Crystal record: Al2B4N3P3 (P3m1)

The starting structure is that of BN (P-6m2), with 1/3 of the B replaced by Al and 1/2 of the N replaced by P in one ordered arrangement.

Method
rev-vdW-DF2: plane-wave DFT (Quantum ESPRESSO), gave the structure

Computing times, on virtual CPUs of a shared server
Method | k-points | One run
rev-vdW-DF2 (Quantum ESPRESSO) | 12×12×2 | 99 s on 6 CPUs
r2SCAN (VASP) | 12×12×2 | not given
One run is the wall time to compute the 12-atom cell from scratch, at fixed geometry with those k-points, plus any analysis of its bands, orbitals and charges, which differs between methods.

A machine-learned potential finds that this structure, once disturbed, distorts and gains at least 434 meV per atom. The density of states is a broadened average over interpolated bands, and can be 20% or more from the value at the Fermi level itself. The orbitals' densities at the program's own Fermi level add up to more than the rev-vdW-DF2 density of states. Two such values in three are over 10% too low, and some by half. The formation energy's elemental references include orthorhombic P. A review of the runs doubts the density of states, as the average over energy may be far from the value at the Fermi level itself, and can even change the other way.

Properties
Property | rev-vdW-DF2
Formation energy (eV/atom) | −0.001
Volume per atom (Å³) | 11.97
Density of states within 0.4 eV of E_F (states/eV per atom) | 0.29

It has no band gap in rev-vdW-DF2, and the states at the Fermi level are mainly N p and P p. Rev-vdW-DF2 in the program VASP has no result, as its relaxation didn't settle in 14 steps.

Structure
The crystal is trigonal (P3m1). Its primitive cell in extended XYZ format, in Å:
12
Lattice="3.0101 0 0 -1.505 2.6068 0 0 0 18.3044" pbc="T T T"
B 0 1.738 2.402
B 0 0 5.737
B 0 1.738 8.977
B 0 0 12.719
N 0 1.738 0.76
N 1.505 0.869 2.739
N 0 1.738 12.485
Al 0 0 0.14
Al 0 1.738 14.47
P 0 1.738 5.623
P 1.505 0.869 9.194
P 1.505 0.869 16.276